Relaxed structures: WMo5N6

In WMo5N6, every Mo atom was replaced by V or Ta. Each began in the structure of WMo5N6, and the atoms and the lattice relaxed within its symmetry.

WTa5N6 (C2/m), held on the lattice of WMo5N6, relaxed in PBE (VASP):
{"group": "C2/m", "cell": {"a": 12.445, "b": 2.863, "c": 7.553, "beta": 115.65}, "sites": [["N", "4i", 0.0274, 0, 0.8049], ["N", "4i", 0.1373, 0.5, 0.5252], ["N", "4i", 0.195, 0.5, 0.1375], ["Ta", "2b", 0, 0.5, 0], ["Ta", "4i", 0.1643, 0.5, 0.8295], ["Ta", "4i", 0.1668, 0, 0.3333], ["W", "2c", 0, 0, 0.5]]}
